NaAgIn2S4 (C2/m)

The starting structure is that of AgInO2 (R-3m), with O replaced by S and half of the Ag replaced by Na in one ordered arrangement.

GPAW relaxed the cell in PBEsol, with GPAW's PBE PAW data sets, plane waves to 550 eV, Gaussian smearing of 0.02 eV. That geometry also served for the hybrid HSE06@PBE (GPAW). A copy was also relaxed with the machine-learned potential PET-MAD-S 1.6+D3(BJ).

Computing times, on virtual CPUs of a shared server
Method | k-points | One run
PBEsol (GPAW) | 7×7×4 | 3.8 min on 4 CPUs
MS2 (VASP) | 7×7×4 | not given
HSE06@PBE (GPAW) | 4×4×3 | 9 min on 2 CPUs
PET-MAD-S 1.6+D3(BJ) | n/a | under 1 s on 1 CPU
One run is the wall time to compute the 8-atom cell from scratch, at fixed geometry with those k-points, plus any analysis of its bands, orbitals and charges, which differs between methods.

A machine-learned potential finds that this structure, once disturbed, distorts and gains at least 31 meV per atom. The HSE06@PBE k-mesh misses a band edge, which was reached by a step of 0.15 eV along the PBEsol bands. The formation energy's elemental references include the S8 molecule.

The crystal is monoclinic (C2/m). Its primitive cell in extended XYZ format, in Å:
8
Lattice="6.9785 -1.8828 2.0556 6.9785 1.8828 2.0556 0.9104 0 6.3925" pbc="T T T"
Na 7.434 0 5.252
S 5.323 0 3.418
S 2.055 0 1.738
S 12.812 0 8.765
S 9.544 0 7.086
Ag 0 0 0
In 10.664 0 4.686
In 4.204 0 5.817

Property | Method and value
Band gap (eV) | PBEsol gives 0.84, HSE06@PBE gives 1.96
Formation energy (eV/atom) | PBEsol gives −0.630, PET-MAD-S 1.6+D3(BJ) gives −0.874
Volume per atom (Å³) | PBEsol gives 20.12, PET-MAD-S 1.6+D3(BJ) gives 20.28
Bulk modulus (GPa) | PET-MAD-S 1.6+D3(BJ) gives 63

In PBEsol the gap is indirect; the valence edge is mainly S p.

At 0 K, PET-MAD-S 1.6+D3(BJ) finds no imaginary vibration in a supercell of 64 atoms.